Relaxed structures: ScN

The amount of O in strained ScN was varied, by putting it in place of one N atom in cells of 32, 16 and 8 atoms. In each cell the atoms and the lattice normal to the strained plane relaxed.

ScN (R-3m), under +2% of biaxial strain in the (111) plane, relaxed in PBE (Quantum ESPRESSO):
{"group": "R-3m", "cell": {"a": 3.259, "c": 7.741}, "sites": [["N", "3b", 0, 0, 0.5], ["Sc", "3a", 0, 0, 0]]}

O substituting for N in ScN (R-3m), under +2% of biaxial strain in the (111) plane, 6.25% O, relaxed in PBE (Quantum ESPRESSO):
{"group": "R-3m", "cell": {"a": 13.034, "c": 7.73}, "sites": [["N", "9d", 0, 0.5, 0.5], ["N", "18g", 0, 0.2491, 0.5], ["N", "18h", 0.083, 0.1659, 0.1682], ["O", "3b", 0, 0, 0.5], ["Sc", "3a", 0, 0, 0], ["Sc", "9e", 0, 0.5, 0], ["Sc", "18f", 0, 0.25, 0], ["Sc", "18h", 0.0849, 0.1699, 0.6695]]}

O substituting for N in ScN (R-3m), under +2% of biaxial strain in the (111) plane, 12.5% O, relaxed in PBE (Quantum ESPRESSO):
{"group": "R-3m", "cell": {"a": 6.517, "c": 15.433}, "sites": [["N", "3b", 0, 0, 0.5], ["N", "9d", 0, 0.5, 0.5], ["N", "9e", 0, 0.5, 0], ["O", "3a", 0, 0, 0], ["Sc", "6c", 0, 0, 0.2497], ["Sc", "18h", 0.0049, 0.5025, 0.2491]]}

O substituting for N in ScN (R-3m), under +2% of biaxial strain in the (111) plane, 25% O, relaxed in PBE (Quantum ESPRESSO):
{"group": "R-3m", "cell": {"a": 6.517, "c": 7.689}, "sites": [["N", "9d", 0, 0.5, 0.5], ["O", "3b", 0, 0, 0.5], ["Sc", "3a", 0, 0, 0], ["Sc", "9e", 0, 0.5, 0]]}
